Relaxed structures: BaCu2TiS4

In BaCu2TiS4 at 3 GPa, every Ba atom was replaced by Ca, Sr or Pb. Each began in the structure of BaCu2TiS4, and the atoms and the lattice relaxed at 3 GPa within its symmetry.

BaCu2TiS4 (I222), at 3 GPa, relaxed in r2SCAN (VASP):
{"group": "I222", "cell": {"a": 5.948, "b": 7.166, "c": 8.038}, "sites": [["Ba", "2a", 0, 0, 0], ["Cu", "4j", 0, 0.5, 0.1559], ["S", "8k", 0.2089, 0.1839, 0.6703], ["Ti", "2c", 0, 0, 0.5]]}

CaCu2TiS4 (I222), at 3 GPa, relaxed in r2SCAN (VASP):
{"group": "I222", "cell": {"a": 6.082, "b": 6.568, "c": 7.46}, "sites": [["Ca", "2a", 0, 0, 0], ["Cu", "4j", 0, 0.5, 0.1732], ["S", "8k", 0.2079, 0.2063, 0.6753], ["Ti", "2c", 0, 0, 0.5]]}

CaCu2TiS4 (I222), at 3 GPa, relaxed in PBEsol (Quantum ESPRESSO):
{"group": "I222", "cell": {"a": 5.978, "b": 6.474, "c": 7.332}, "sites": [["Ca", "2a", 0, 0, 0], ["Cu", "4j", 0, 0.5, 0.1724], ["S", "8k", 0.2058, 0.2121, 0.6786], ["Ti", "2c", 0, 0, 0.5]]}

SrCu2TiS4 (I222), at 3 GPa, relaxed in r2SCAN (VASP):
{"group": "I222", "cell": {"a": 6.027, "b": 6.839, "c": 7.707}, "sites": [["Cu", "4j", 0, 0.5, 0.1649], ["S", "8k", 0.2085, 0.1945, 0.6741], ["Sr", "2a", 0, 0, 0], ["Ti", "2c", 0, 0, 0.5]]}

SrCu2TiS4 (I222), at 3 GPa, relaxed in PBEsol (Quantum ESPRESSO):
{"group": "I222", "cell": {"a": 5.922, "b": 6.678, "c": 7.592}, "sites": [["Cu", "4j", 0, 0.5, 0.1666], ["S", "8k", 0.205, 0.2021, 0.6775], ["Sr", "2a", 0, 0, 0], ["Ti", "2c", 0, 0, 0.5]]}

PbCu2TiS4 (I222), at 3 GPa, relaxed in r2SCAN (VASP):
{"group": "I222", "cell": {"a": 6.018, "b": 6.857, "c": 7.635}, "sites": [["Cu", "4j", 0, 0.5, 0.166], ["Pb", "2a", 0, 0, 0], ["S", "8k", 0.209, 0.1937, 0.6767], ["Ti", "2c", 0, 0, 0.5]]}

PbCu2TiS4 (I222), at 3 GPa, relaxed in PBEsol (Quantum ESPRESSO):
{"group": "I222", "cell": {"a": 5.903, "b": 6.694, "c": 7.544}, "sites": [["Cu", "4j", 0, 0.5, 0.1666], ["Pb", "2a", 0, 0, 0], ["S", "8k", 0.2057, 0.2021, 0.679], ["Ti", "2c", 0, 0, 0.5]]}
